Cubic SrFeRu2O6 from first principles

SrFeRu2O6 was built from SrCaRu2O6 (Fm-3m; itself made from SrRuO3 by substitution) by replacing Ca by Fe.

Method
The geometry is from PBE (Quantum ESPRESSO, 40 Ry cutoff) under symmetry constraints. Values from the machine-learned potential PET-OMat-S follow a separate relaxation.

Computing times, on virtual CPUs of a shared server
Method | k-points | One run
PBE (Quantum ESPRESSO) | 7×7×7 | 2.7 min on 2 CPUs
PET-OMat-S | n/a | under 1 s on 1 CPU
One run is the wall time to compute the 10-atom cell from scratch, at fixed geometry with those k-points, plus any analysis of its bands, orbitals and charges, which differs between methods.

A machine-learned potential finds that this structure, once disturbed, distorts and gains at least 221 meV per atom. The density of states is a broadened average over interpolated bands, and can be 20% or more from the value at the Fermi level itself. The properties listed below are for a state without spin. A further run found that under PBE a magnetic state lies lower, so the missing moment comes from the set-up and isn't that functional's prediction.

Structure
{"space_group": "Fm-3m (No. 225)", "abc_angstrom": [7.775, 7.775, 7.775], "angles": [90, 90, 90], "sites": [["O", "24d", 0, 0.25, 0.25], ["Fe", "4b", 0, 0, 0.5], ["Sr", "4a", 0, 0, 0], ["Ru", "8c", 0.25, 0.25, 0.25]]}

Properties
Formation energy (eV/atom): PBE gives −0.812
Volume per atom (Å³): PBE gives 11.75, PET-OMat-S gives 12.08
Bulk modulus (GPa): PET-OMat-S gives 163
Density of states at E_F (states/eV per atom): PBE gives 1.69

It has no band gap in PBE, and the states at the Fermi level are mainly Fe d and Ru d.

Stability
At 0 K, PET-OMat-S finds it unstable, with imaginary vibration at the zone centre (down to 305i cm⁻¹).